Relaxed structures: Mg4In3Ga

In Mg4In3Ga, every Ga atom was replaced by Ge, Cd or Sn. Each began in the structure of Mg4In3Ga, and the atoms and the lattice relaxed within its symmetry.

Mg4In3Ga (P4/mmm), relaxed in r2SCAN (VASP):
{"group": "P4/mmm", "cell": {"a": 3.179, "c": 17.087}, "sites": [["Ga", "1d", 0.5, 0.5, 0.5], ["In", "1c", 0.5, 0.5, 0], ["In", "2h", 0.5, 0.5, 0.2597], ["Mg", "2g", 0, 0, 0.13], ["Mg", "2g", 0, 0, 0.3911]]}

Mg4In3Ga (P4/mmm), relaxed in PBEsol (GPAW):
{"group": "P4/mmm", "cell": {"a": 3.173, "c": 16.97}, "sites": [["Ga", "1d", 0.5, 0.5, 0.5], ["In", "1c", 0.5, 0.5, 0], ["In", "2h", 0.5, 0.5, 0.2586], ["Mg", "2g", 0, 0, 0.1294], ["Mg", "2g", 0, 0, 0.3891]]}

Mg4In3Ga (P4/mmm), relaxed in PBEsol+D3(BJ) (VASP):
{"group": "P4/mmm", "cell": {"a": 3.121, "c": 16.716}, "sites": [["Ga", "1d", 0.5, 0.5, 0.5], ["In", "1c", 0.5, 0.5, 0], ["In", "2h", 0.5, 0.5, 0.2593], ["Mg", "2g", 0, 0, 0.1298], ["Mg", "2g", 0, 0, 0.39]]}

Mg4In3Ga (P4/mmm), relaxed in TPSS (VASP):
{"group": "P4/mmm", "cell": {"a": 3.206, "c": 17.074}, "sites": [["Ga", "1d", 0.5, 0.5, 0.5], ["In", "1c", 0.5, 0.5, 0], ["In", "2h", 0.5, 0.5, 0.2595], ["Mg", "2g", 0, 0, 0.1298], ["Mg", "2g", 0, 0, 0.3904]]}

Mg4In3Ga (P4/mmm), relaxed in MS1 (VASP):
{"group": "P4/mmm", "cell": {"a": 3.208, "c": 16.903}, "sites": [["Ga", "1d", 0.5, 0.5, 0.5], ["In", "1c", 0.5, 0.5, 0], ["In", "2h", 0.5, 0.5, 0.2601], ["Mg", "2g", 0, 0, 0.1302], ["Mg", "2g", 0, 0, 0.3905]]}

Mg4In3Ga (P4/mmm), relaxed in AM05 (SIESTA):
{"group": "P4/mmm", "cell": {"a": 3.191, "c": 17.132}, "sites": [["Ga", "1d", 0.5, 0.5, 0.5], ["In", "1c", 0.5, 0.5, 0], ["In", "2h", 0.5, 0.5, 0.2592], ["Mg", "2g", 0, 0, 0.1295], ["Mg", "2g", 0, 0, 0.3898]]}

Mg4In3Ge (P4/mmm), relaxed in PBEsol (GPAW):
{"group": "P4/mmm", "cell": {"a": 3.174, "c": 16.914}, "sites": [["Ge", "1d", 0.5, 0.5, 0.5], ["In", "1c", 0.5, 0.5, 0], ["In", "2h", 0.5, 0.5, 0.2584], ["Mg", "2g", 0, 0, 0.1291], ["Mg", "2g", 0, 0, 0.3883]]}

Mg4In3Ge (P4/mmm), relaxed in MS1 (VASP):
{"group": "P4/mmm", "cell": {"a": 3.196, "c": 16.999}, "sites": [["Ge", "1d", 0.5, 0.5, 0.5], ["In", "1c", 0.5, 0.5, 0], ["In", "2h", 0.5, 0.5, 0.2591], ["Mg", "2g", 0, 0, 0.1294], ["Mg", "2g", 0, 0, 0.3884]]}

Mg4In3Ge (P4/mmm), relaxed in AM05 (SIESTA):
{"group": "P4/mmm", "cell": {"a": 3.194, "c": 17.096}, "sites": [["Ge", "1d", 0.5, 0.5, 0.5], ["In", "1c", 0.5, 0.5, 0], ["In", "2h", 0.5, 0.5, 0.2586], ["Mg", "2g", 0, 0, 0.1292], ["Mg", "2g", 0, 0, 0.3885]]}

Mg4In3Cd (P4/mmm), relaxed in PBEsol (GPAW):
{"group": "P4/mmm", "cell": {"a": 3.176, "c": 17.295}, "sites": [["Cd", "1d", 0.5, 0.5, 0.5], ["In", "1c", 0.5, 0.5, 0], ["In", "2h", 0.5, 0.5, 0.2544], ["Mg", "2g", 0, 0, 0.1269], ["Mg", "2g", 0, 0, 0.3819]]}

Mg4In3Cd (P4/mmm), relaxed in MS1 (VASP):
{"group": "P4/mmm", "cell": {"a": 3.205, "c": 17.333}, "sites": [["Cd", "1d", 0.5, 0.5, 0.5], ["In", "1c", 0.5, 0.5, 0], ["In", "2h", 0.5, 0.5, 0.2548], ["Mg", "2g", 0, 0, 0.1271], ["Mg", "2g", 0, 0, 0.3824]]}

Mg4In3Cd (P4/mmm), relaxed in AM05 (SIESTA):
{"group": "P4/mmm", "cell": {"a": 3.192, "c": 17.455}, "sites": [["Cd", "1d", 0.5, 0.5, 0.5], ["In", "1c", 0.5, 0.5, 0], ["In", "2h", 0.5, 0.5, 0.255], ["Mg", "2g", 0, 0, 0.1271], ["Mg", "2g", 0, 0, 0.3827]]}

Mg4In3Sn (P4/mmm), relaxed in PBEsol (GPAW):
{"group": "P4/mmm", "cell": {"a": 3.232, "c": 17.199}, "sites": [["In", "1c", 0.5, 0.5, 0], ["In", "2h", 0.5, 0.5, 0.2496], ["Mg", "2g", 0, 0, 0.1248], ["Mg", "2g", 0, 0, 0.3733], ["Sn", "1d", 0.5, 0.5, 0.5]]}

Mg4In3Sn (P4/mmm), relaxed in PBEsol+D3(BJ) (VASP):
{"group": "P4/mmm", "cell": {"a": 3.179, "c": 16.965}, "sites": [["In", "1c", 0.5, 0.5, 0], ["In", "2h", 0.5, 0.5, 0.2495], ["Mg", "2g", 0, 0, 0.1248], ["Mg", "2g", 0, 0, 0.3731], ["Sn", "1d", 0.5, 0.5, 0.5]]}

Mg4In3Sn (P4/mmm), relaxed in TPSS (VASP):
{"group": "P4/mmm", "cell": {"a": 3.267, "c": 17.353}, "sites": [["In", "1c", 0.5, 0.5, 0], ["In", "2h", 0.5, 0.5, 0.2497], ["Mg", "2g", 0, 0, 0.1249], ["Mg", "2g", 0, 0, 0.3734], ["Sn", "1d", 0.5, 0.5, 0.5]]}

Mg4In3Sn (P4/mmm), relaxed in MS1 (VASP):
{"group": "P4/mmm", "cell": {"a": 3.254, "c": 17.269}, "sites": [["In", "1c", 0.5, 0.5, 0], ["In", "2h", 0.5, 0.5, 0.2498], ["Mg", "2g", 0, 0, 0.1249], ["Mg", "2g", 0, 0, 0.3734], ["Sn", "1d", 0.5, 0.5, 0.5]]}

Mg4In3Sn (P4/mmm), relaxed in AM05 (SIESTA):
{"group": "P4/mmm", "cell": {"a": 3.251, "c": 17.383}, "sites": [["In", "1c", 0.5, 0.5, 0], ["In", "2h", 0.5, 0.5, 0.25], ["Mg", "2g", 0, 0, 0.1252], ["Mg", "2g", 0, 0, 0.3737], ["Sn", "1d", 0.5, 0.5, 0.5]]}

Mg4In3Sn (P4/mmm), held on the lattice of Mg4In3Ga, relaxed in r2SCAN (VASP):
{"group": "P4/mmm", "cell": {"a": 3.178, "c": 17.088}, "sites": [["In", "1c", 0.5, 0.5, 0], ["In", "2h", 0.5, 0.5, 0.2498], ["Mg", "2g", 0, 0, 0.1249], ["Mg", "2g", 0, 0, 0.3735], ["Sn", "1d", 0.5, 0.5, 0.5]]}

Mg4In3Sn (P4/mmm), held on the lattice of Mg4In3Ga, relaxed in PBEsol (GPAW):
{"group": "P4/mmm", "cell": {"a": 3.173, "c": 16.972}, "sites": [["In", "1c", 0.5, 0.5, 0], ["In", "2h", 0.5, 0.5, 0.2493], ["Mg", "2g", 0, 0, 0.1246], ["Mg", "2g", 0, 0, 0.3729], ["Sn", "1d", 0.5, 0.5, 0.5]]}

Mg4In3Sn (P4/mmm), held on the lattice of Mg4In3Ga, relaxed in MS1 (VASP):
{"group": "P4/mmm", "cell": {"a": 3.207, "c": 16.908}, "sites": [["In", "1c", 0.5, 0.5, 0], ["In", "2h", 0.5, 0.5, 0.2495], ["Mg", "2g", 0, 0, 0.1248], ["Mg", "2g", 0, 0, 0.373], ["Sn", "1d", 0.5, 0.5, 0.5]]}

Mg4In3Sn (P4/mmm), held on the lattice of Mg4In3Ga, relaxed in AM05 (SIESTA):
{"group": "P4/mmm", "cell": {"a": 3.191, "c": 17.13}, "sites": [["In", "1c", 0.5, 0.5, 0], ["In", "2h", 0.5, 0.5, 0.2497], ["Mg", "2g", 0, 0, 0.1249], ["Mg", "2g", 0, 0, 0.3733], ["Sn", "1d", 0.5, 0.5, 0.5]]}
